Relaxed structures: In3Ga2Al2P7

In In3Ga2Al2P7, every Al atom was replaced by B or Tl. Each began in the structure of In3Ga2Al2P7, and the atoms and the lattice relaxed within its symmetry.

In3Ga2Al2P7 (R3m), relaxed in HSE03 (our DFT code):
{"group": "R3m", "cell": {"a": 4.0, "c": 68.786}, "sites": [["Al", "3a", 0, 0, 0.1433], ["Al", "3a", 0, 0, 0.714], ["Ga", "3a", 0, 0, 0.2845], ["Ga", "3a", 0, 0, 0.5726], ["In", "3a", 0, 0, 0.4284], ["In", "3a", 0, 0, 0.8577], ["In", "3a", 0, 0, 0.9991], ["P", "3a", 0, 0, 0.109], ["P", "3a", 0, 0, 0.25], ["P", "3a", 0, 0, 0.3912], ["P", "3a", 0, 0, 0.5382], ["P", "3a", 0, 0, 0.6797], ["P", "3a", 0, 0, 0.8205], ["P", "3a", 0, 0, 0.962]]}

In3Ga2Al2P7 (R3m), relaxed in HSE06 (our DFT code):
{"group": "R3m", "cell": {"a": 3.996, "c": 68.729}, "sites": [["Al", "3a", 0, 0, 0.1433], ["Al", "3a", 0, 0, 0.714], ["Ga", "3a", 0, 0, 0.2845], ["Ga", "3a", 0, 0, 0.5726], ["In", "3a", 0, 0, 0.4284], ["In", "3a", 0, 0, 0.8577], ["In", "3a", 0, 0, 0.9991], ["P", "3a", 0, 0, 0.109], ["P", "3a", 0, 0, 0.25], ["P", "3a", 0, 0, 0.3912], ["P", "3a", 0, 0, 0.5382], ["P", "3a", 0, 0, 0.6797], ["P", "3a", 0, 0, 0.8205], ["P", "3a", 0, 0, 0.962]]}

In3Ga2Al2P7 (R3m), relaxed in LDA (CP2K):
{"group": "R3m", "cell": {"a": 3.956, "c": 68.008}, "sites": [["Al", "3a", 0, 0, 0.286], ["Al", "3a", 0, 0, 0.8566], ["Ga", "3a", 0, 0, 0.4273], ["Ga", "3a", 0, 0, 0.7155], ["In", "3a", 0, 0, 0.0011], ["In", "3a", 0, 0, 0.1423], ["In", "3a", 0, 0, 0.5717], ["P", "3a", 0, 0, 0.0382], ["P", "3a", 0, 0, 0.1795], ["P", "3a", 0, 0, 0.3203], ["P", "3a", 0, 0, 0.4616], ["P", "3a", 0, 0, 0.6089], ["P", "3a", 0, 0, 0.75], ["P", "3a", 0, 0, 0.8909]]}

In3Ga2B2P7 (R3m), relaxed in PBEsol (our DFT code):
{"group": "R3m", "cell": {"a": 3.793, "c": 66.584}, "sites": [["B", "3a", 0, 0, 0.1401], ["B", "3a", 0, 0, 0.7147], ["Ga", "3a", 0, 0, 0.2857], ["Ga", "3a", 0, 0, 0.5716], ["In", "3a", 0, 0, 0.0025], ["In", "3a", 0, 0, 0.4278], ["In", "3a", 0, 0, 0.8535], ["P", "3a", 0, 0, 0.111], ["P", "3a", 0, 0, 0.2506], ["P", "3a", 0, 0, 0.3899], ["P", "3a", 0, 0, 0.5368], ["P", "3a", 0, 0, 0.6855], ["P", "3a", 0, 0, 0.8155], ["P", "3a", 0, 0, 0.9648]]}

In3Ga2B2P7 (R3m), relaxed in HSE06 (our DFT code):
{"group": "R3m", "cell": {"a": 3.811, "c": 66.779}, "sites": [["B", "3a", 0, 0, 0.2855], ["B", "3a", 0, 0, 0.86], ["Ga", "3a", 0, 0, 0.4285], ["Ga", "3a", 0, 0, 0.7143], ["In", "3a", 0, 0, 0.1463], ["In", "3a", 0, 0, 0.5719], ["In", "3a", 0, 0, 0.9975], ["P", "3a", 0, 0, 0.0352], ["P", "3a", 0, 0, 0.1843], ["P", "3a", 0, 0, 0.3146], ["P", "3a", 0, 0, 0.4634], ["P", "3a", 0, 0, 0.6099], ["P", "3a", 0, 0, 0.7495], ["P", "3a", 0, 0, 0.889]]}

In3Ga2B2P7 (R3m), relaxed in LDA (CP2K):
{"group": "R3m", "cell": {"a": 3.77, "c": 66.167}, "sites": [["B", "3a", 0, 0, 0.1401], ["B", "3a", 0, 0, 0.7146], ["Ga", "3a", 0, 0, 0.2857], ["Ga", "3a", 0, 0, 0.5717], ["In", "3a", 0, 0, 0.0024], ["In", "3a", 0, 0, 0.4278], ["In", "3a", 0, 0, 0.8535], ["P", "3a", 0, 0, 0.111], ["P", "3a", 0, 0, 0.2506], ["P", "3a", 0, 0, 0.3899], ["P", "3a", 0, 0, 0.5368], ["P", "3a", 0, 0, 0.6855], ["P", "3a", 0, 0, 0.8156], ["P", "3a", 0, 0, 0.9647]]}

In3Ga2Tl2P7 (R3m), relaxed in PBEsol (our DFT code):
{"group": "R3m", "cell": {"a": 4.092, "c": 70.447}, "sites": [["Ga", "3a", 0, 0, 0.4266], ["Ga", "3a", 0, 0, 0.7165], ["In", "3a", 0, 0, 0.0037], ["In", "3a", 0, 0, 0.1392], ["In", "3a", 0, 0, 0.5714], ["P", "3a", 0, 0, 0.04], ["P", "3a", 0, 0, 0.1752], ["P", "3a", 0, 0, 0.3245], ["P", "3a", 0, 0, 0.46], ["P", "3a", 0, 0, 0.6074], ["P", "3a", 0, 0, 0.75], ["P", "3a", 0, 0, 0.8922], ["Tl", "3a", 0, 0, 0.2878], ["Tl", "3a", 0, 0, 0.8555]]}

In3Ga2Tl2P7 (R3m), relaxed in HSE03 (our DFT code):
{"group": "R3m", "cell": {"a": 4.112, "c": 70.77}, "sites": [["Ga", "3a", 0, 0, 0.4267], ["Ga", "3a", 0, 0, 0.7165], ["In", "3a", 0, 0, 0.0035], ["In", "3a", 0, 0, 0.1393], ["In", "3a", 0, 0, 0.5714], ["P", "3a", 0, 0, 0.0398], ["P", "3a", 0, 0, 0.1753], ["P", "3a", 0, 0, 0.3243], ["P", "3a", 0, 0, 0.4602], ["P", "3a", 0, 0, 0.6074], ["P", "3a", 0, 0, 0.75], ["P", "3a", 0, 0, 0.8922], ["Tl", "3a", 0, 0, 0.2877], ["Tl", "3a", 0, 0, 0.8556]]}

In3Ga2Tl2P7 (R3m), relaxed in HSE06 (our DFT code):
{"group": "R3m", "cell": {"a": 4.107, "c": 70.686}, "sites": [["Ga", "3a", 0, 0, 0.4267], ["Ga", "3a", 0, 0, 0.7165], ["In", "3a", 0, 0, 0.0035], ["In", "3a", 0, 0, 0.1394], ["In", "3a", 0, 0, 0.5714], ["P", "3a", 0, 0, 0.0398], ["P", "3a", 0, 0, 0.1754], ["P", "3a", 0, 0, 0.3243], ["P", "3a", 0, 0, 0.4602], ["P", "3a", 0, 0, 0.6074], ["P", "3a", 0, 0, 0.75], ["P", "3a", 0, 0, 0.8922], ["Tl", "3a", 0, 0, 0.2877], ["Tl", "3a", 0, 0, 0.8556]]}

In3Ga2Tl2P7 (R3m), relaxed in LDA (CP2K):
{"group": "R3m", "cell": {"a": 4.066, "c": 70.013}, "sites": [["Ga", "3a", 0, 0, 0.4265], ["Ga", "3a", 0, 0, 0.7165], ["In", "3a", 0, 0, 0.0037], ["In", "3a", 0, 0, 0.1392], ["In", "3a", 0, 0, 0.5714], ["P", "3a", 0, 0, 0.04], ["P", "3a", 0, 0, 0.1751], ["P", "3a", 0, 0, 0.3245], ["P", "3a", 0, 0, 0.46], ["P", "3a", 0, 0, 0.6074], ["P", "3a", 0, 0, 0.75], ["P", "3a", 0, 0, 0.8922], ["Tl", "3a", 0, 0, 0.2879], ["Tl", "3a", 0, 0, 0.8556]]}
